Computed properties of MgScTi4Ni6 (I4/mmm)

This crystal was built from ScTi2Ni3 (P4/mmm) by replacing 50% of the Sc by Mg in an ordered pattern.

VASP relaxed the cell in r2SCAN, with PBE PAW potentials (Mg, Sc_sv, Ti_sv, Ni), a 450 eV cutoff, Gaussian smearing of 0.1 eV. That geometry also served for optB88-vdW (VASP). A copy was also relaxed with PBEsol (Quantum ESPRESSO) and the machine-learned potential MACE-MPA-0.

Computing times, on virtual CPUs of a shared Intel Xeon server
Method | k-points | One run
r2SCAN (VASP) | 7×7×7 | not given
r2SCAN (GPAW) | 7×7×7 | 53 min on 8 CPUs
PBEsol (Quantum ESPRESSO) | 7×7×7 | not given
optB88-vdW (VASP) | 7×7×7 | not given
OFR2 (VASP) | 7×7×7 | not given
MACE-MPA-0 | n/a | under 1 s on 1 CPU
One run is the wall time to compute the 12-atom cell from scratch, at fixed geometry with those k-points, plus any analysis of its bands, orbitals and charges, which differs between methods.

The properties listed below are for a state with no moment on Ni. The density of states is a broadened average over interpolated bands, and can be 20% or more from the value at the Fermi level itself.

Method | Formation energy (eV/atom) | Volume per atom (Å³) | Density of states within 0.4 eV of E_F (states/eV per atom)
r2SCAN | −0.379 | 14.01 | 0.92
PBEsol | −0.382 | 13.74 | 1.03
MACE-MPA-0 | −0.390 | 14.28 | n/a
optB88-vdW | n/a | n/a | 1.05

It has no band gap in r2SCAN, and the states at the Fermi level are mainly Ni d and Ti d.

At 0 K, MACE-MPA-0 finds it unstable, with imaginary vibration at the zone centre (down to 62i cm⁻¹). Its r2SCAN energy of mixing from ScTi2Ni3 and MgTi2Ni3 in the P4/mmm structure is −4 meV/atom.

The crystal is tetragonal, I4/mmm (No. 139), with a = 4.273 Å, c = 18.408 Å. Its sites are Mg 2a (0, 0, 0); Sc 2b (0, 0, 1/2); Ti 4e (0, 0, 0.1658), 4e (0, 0, 0.3291); Ni 4d (0, 1/2, 1/4), 8g (0, 1/2, 0.0993).